Relaxed structures: TiMoN2

In TiMoN2, one N atom in 18 was replaced by B or C. All runs used one cell of 36 atoms, in which the atoms and the lattice relaxed.

B substituting for N in TiMoN2 (P-3m1), 1 in 18, relaxed in PBEsol (VASP):
{"group": "R3m", "cell": {"a": 8.544, "c": 16.602}, "sites": [["B", "3a", 0, 0, 0.1385], ["Mo", "9b", 0.1092, 0.5546, 0.889], ["Mo", "9b", 0.1103, 0.2207, 0.5558], ["Mo", "9b", 0.1107, 0.2213, 0.8886], ["N", "3a", 0, 0, 0.4697], ["N", "3a", 0, 0, 0.8034], ["N", "9b", 0.2187, 0.1093, 0.6429], ["N", "9b", 0.2198, 0.1099, 0.3069], ["N", "9b", 0.2214, 0.4427, 0.6413], ["N", "18c", 0.0004, 0.335, 0.1365], ["Ti", "9b", 0.1057, 0.5528, 0.7205], ["Ti", "9b", 0.1108, 0.2217, 0.389], ["Ti", "9b", 0.1111, 0.2222, 0.7226]]}
